Crystal record: Bi2STeI2 (P3m1)

This crystal was derived from Bi2STeCl2 (P3m1) by replacing Cl by I.

Method
The geometry is from HSE06+D3 (VASP, 520 eV cutoff) under symmetry constraints. Values from r2SCAN+D3(BJ) (our DFT code) and the machine-learned potential PET-MAD-S 1.6+D3(BJ) follow a separate relaxation.

Computing times, on virtual CPUs of a shared AMD EPYC server
Method | k-points | One run
HSE06+D3 (VASP) | 3×3×1 | not given
r2SCAN+D3(BJ) (our DFT code) | 7×7×2 | 39 s on 1 CPU
r2SCAN+rVV10 (VASP) | 7×7×2 | not given
DD-RSH-CAM (VASP) | 4×4×1 | not given
PET-MAD-S 1.6+D3(BJ) | n/a | under 1 s on 1 CPU
One run is the wall time to compute the 6-atom cell from scratch, at fixed geometry with those k-points, plus any analysis of its bands, orbitals and charges, which differs between methods. One run of DD-RSH-CAM (VASP) leaves out the run for its permittivity. Semilocal runs correct the energies, forces and stresses of HSE06+D3 (VASP) for a coarse k-mesh, and a single run's time leaves them out.

Spin-orbit coupling is left out of the properties listed below, though the crystal holds Bi, I and Te. The formation energy's elemental references include the I2 molecule and the S8 molecule. HSE06+D3 (VASP): In tests on layered crystals, this functional mostly had a layer's own lattice within 1%, but put the layers 2 to 3% too far apart. The HSE06+D3 k-mesh is coarse, which can put its gap about 0.1 eV off.

Structure
The crystal is trigonal (P3m1). Its primitive cell in fractional coordinates:
a, b, c = 4.243, 4.243, 13.878 Å; α, β, γ = 90°, 90°, 120°
S 0.3333 0.6667 0.1063
I 0.6667 0.3333 0.3383
I 0.6667 0.3333 0.8636
Te 0 0 0.6158
Bi 0 0 0.0163
Bi 0.3333 0.6667 0.4902

Properties
Property | HSE06+D3 | r2SCAN+D3(BJ) | PET-MAD-S 1.6+D3(BJ)
Band gap (eV) | 1.62 | 1.36 | n/a
Formation energy (eV/atom) | n/a | −0.564 | −0.584
Volume per atom (Å³) | 36.07 | 35.72 | 35.18
Bulk modulus (GPa) | n/a | n/a | 20
Harmonic-mean electron mass (m_e) | n/a | 1.738 | n/a

In HSE06+D3 the gap is indirect. All-electron LDA in the program FLEUR disagrees on the harmonic-mean electron mass, giving 0.991 m_e. OptPBE-vdW in the program VASP disagrees on the harmonic-mean electron mass, giving 1.061 m_e.

Stability
At 0 K, HSE06+D3 finds no imaginary vibration at the zone centre.